Computed properties of Ta2WTi2C5 (P3m1)

Ta2WTi2C5 was derived from Ta2WMo2C5 (P3m1; itself made from MoC by substitution) by replacing Mo by Ti.

We optimised the atoms and lattice with plane-wave r2SCAN in our DFT code, keeping the symmetry. We then ran the hybrid HSE06 (our DFT code) on the result. For comparison we relaxed it with PBEsol (our DFT code).

Computing times, on virtual CPUs of a shared AMD EPYC server
Method | k-points | One run
r2SCAN (our DFT code) | 12×12×2 | 54 s on 1 CPU
PBEsol (our DFT code) | 12×12×2 | 30 s on 1 CPU
rSCAN (GPAW) | 12×12×2 | not given
HSE06 (our DFT code) | 11×11×2 | 57 s on 4 CPUs
One run is the wall time to compute the 10-atom cell from scratch, at fixed geometry with those k-points, plus any analysis of its bands, orbitals and charges, which differs between methods.

The formation energy's elemental references include diamond-cubic C. HSE06 tends to make a metal's bands too wide and its moments too large, so a GGA is often nearer to measurement. The density of states is a broadened average over interpolated bands, and can be 20% or more from the value at the Fermi level itself.

The crystal is trigonal (P3m1). Its primitive cell in JSON:
{"lattice_angstrom": [[3.0084, 0.0, 0.0], [-1.5042, 2.6054, 0.0], [0.0, 0.0, 13.9907]], "species": ["C", "C", "C", "C", "C", "Ti", "Ti", "Ta", "Ta", "W"], "fractional": [[0.3333, 0.6667, 0.0933], [0.3333, 0.6667, 0.3006], [0.3333, 0.6667, 0.505], [0.3333, 0.6667, 0.7022], [0.3333, 0.6667, 0.9007], [0.0, 0.0, 0.603], [0.0, 0.0, 0.7962], [0.0, 0.0, 0.1992], [0.0, 0.0, 0.405], [0.0, 0.0, 0.9946]]}

At 0 K, PBEsol finds it unstable against strain.

Method | Formation energy (eV/atom) | Volume per atom (Å³) | Density of states at E_F (states/eV per atom) | Highest phonon at Γ (cm⁻¹)
r2SCAN | −0.291 | 10.97 | 0.49 | n/a
HSE06 | n/a | n/a | 0.30 | n/a
PBEsol | −0.237 | 10.78 | 0.58 | 707

It has no band gap in r2SCAN, and the states at the Fermi level are mainly Ta d, Ti d and C p. It has none in HSE06 either.